Relaxed structures: TaNi14Zn

One point defect at a time was put into TaNi14Zn: Zn-on-Ni antisite (site 5 of 5); O interstitial. The perfect cell has 32 atoms. Its lattice was held, and the atoms relaxed.

TaNi14Zn (P4/mmm), spin-polarized, relaxed in r2SCAN:
{"group": "P4/mmm", "cell": {"a": 5.0, "c": 7.066}, "sites": [["Ni", "1b", 0, 0, 0.5], ["Ni", "1d", 0.5, 0.5, 0.5], ["Ni", "2e", 0, 0.5, 0.5], ["Ni", "2f", 0, 0.5, 0], ["Ni", "8r", 0.2513, 0.2513, 0.2581], ["Ta", "1a", 0, 0, 0], ["Zn", "1c", 0.5, 0.5, 0]]}

A neutral Zn-on-Ni antisite (site 5 of 5) in TaNi14Zn (P4/mmm), 32-atom cell, spin-polarized, relaxed in r2SCAN:
32
Lattice="-4.9996 -4.9996 0 4.9996 -4.9996 0 0 4.9996 7.0657" pbc="T T T"
Zn -2.488 -7.488 0.001
Ni -1.257 -6.257 1.832
Ni 1.257 -6.221 1.819
Ni 3.741 -3.758 1.816
Ni -1.222 -3.742 1.819
Ni 1.263 -3.736 1.8
Ni -1.251 -1.251 1.837
Ni 1.241 -1.258 1.816
Zn -3.713 -3.713 1.869
Ni 0.006 -4.994 3.542
Ni 2.498 -4.999 3.532
Ni -2.485 -2.485 3.547
Ni 0.001 -2.501 3.532
Ni 2.493 -2.507 3.522
Ni 4.975 -2.484 3.552
Ni -0.013 -0.013 3.557
Ni 2.516 -0.025 3.552
Ni -1.26 -3.734 5.246
Ni 1.257 -3.742 5.23
Ni -3.734 -1.26 5.246
Ni 1.255 -1.267 5.249
Ni 3.733 -1.267 5.247
Ni 1.249 1.249 5.217
Ni -1.267 1.255 5.249
Ni -1.264 -1.264 5.264
Zn 2.528 -2.472 7.05
Ta 4.96 -0.04 7.01
Ni 0.019 -2.524 7.063
Ni -2.524 0.019 7.063
Ta -0.015 -0.015 7.058
Ni 2.485 0.016 7.056
Ni 0.016 2.485 7.056

A neutral Zn-on-Ni antisite (site 5 of 5) in TaNi14Zn (P4/mmm), 32-atom cell, spin-polarized, relaxed in PBEsol:
32
Lattice="-4.9823 -4.9823 0 4.9823 -4.9823 0 0 4.9823 7.0335" pbc="T T T"
Ni -1.256 -6.238 1.803
Ni 1.255 -6.203 1.813
Ni -1.221 -3.727 1.813
Ni 1.257 -3.725 1.801
Ni 3.732 -3.743 1.803
Ni -1.252 -1.252 1.808
Ni 1.239 -1.25 1.803
Zn -3.701 -3.701 1.869
Ni 0.005 -4.978 3.52
Ni -2.474 -2.474 3.534
Ni 0.003 -2.488 3.516
Ni 2.486 -2.497 3.509
Ni 4.959 -2.479 3.532
Ni -2.488 0.003 3.516
Ni -0.015 -0.015 3.54
Ni 2.504 -0.023 3.532
Ni -1.254 -3.725 5.22
Ni 1.254 -3.728 5.225
Ni -3.725 -1.254 5.22
Ni -1.256 -1.256 5.239
Ni 1.246 -1.261 5.226
Ni 3.724 -1.258 5.219
Ni -1.261 1.246 5.226
Ni 1.249 1.249 5.213
Zn -2.484 -2.484 7.032
Ni 0.013 -2.515 7.031
Zn 2.516 -2.467 7.014
Ni -2.515 0.013 7.031
Ta -0.012 -0.012 7.03
Ni 2.478 0.013 7.027
Ta 4.945 -0.038 6.979
Ni 0.013 2.478 7.027

A neutral O interstitial in TaNi14Zn (P4/mmm), 32-atom cell, spin-polarized, relaxed in r2SCAN:
{"group": "Imm2", "cell": {"a": 7.07, "b": 14.131, "c": 7.07}, "sites": [["Ni", "4c", 0.2312, 0.5, 0.2537], ["Ni", "4c", 0.2381, 0.5, 0.7466], ["Ni", "4d", 0, 0.1337, 0.2498], ["Ni", "4d", 0, 0.1361, 0.7455], ["Ni", "4d", 0, 0.251, 0.0006], ["Ni", "4d", 0, 0.2512, 0.5015], ["Ni", "4d", 0, 0.3695, 0.2547], ["Ni", "4d", 0, 0.3696, 0.7508], ["Ni", "8e", 0.2476, 0.3698, 0.5033], ["Ni", "8e", 0.2489, 0.2499, 0.2508], ["Ni", "8e", 0.2497, 0.37, 0.9987], ["O", "2a", 0, 0, 0.7462], ["Ta", "2a", 0, 0, 0.0245], ["Ta", "2b", 0, 0.5, 0.0003], ["Zn", "2a", 0, 0, 0.4587], ["Zn", "2b", 0, 0.5, 0.5028]]}

A neutral O interstitial in TaNi14Zn (P4/mmm), 32-atom cell, spin-polarized, relaxed in PBEsol:
{"group": "Imm2", "cell": {"a": 7.046, "b": 14.067, "c": 7.046}, "sites": [["Ni", "4c", 0.2317, 0.5, 0.2548], ["Ni", "4c", 0.2378, 0.5, 0.7462], ["Ni", "4d", 0, 0.134, 0.2496], ["Ni", "4d", 0, 0.1352, 0.7482], ["Ni", "4d", 0, 0.2508, 0.5015], ["Ni", "4d", 0, 0.2514, 0.0007], ["Ni", "4d", 0, 0.3698, 0.2534], ["Ni", "4d", 0, 0.3699, 0.7503], ["Ni", "8e", 0.2476, 0.3699, 0.5038], ["Ni", "8e", 0.2492, 0.2504, 0.2509], ["Ni", "8e", 0.2497, 0.3706, 0.9981], ["O", "2a", 0, 0, 0.7445], ["Ta", "2a", 0, 0, 0.0245], ["Ta", "2b", 0, 0.5, 0.0002], ["Zn", "2a", 0, 0, 0.4573], ["Zn", "2b", 0, 0.5, 0.5028]]}
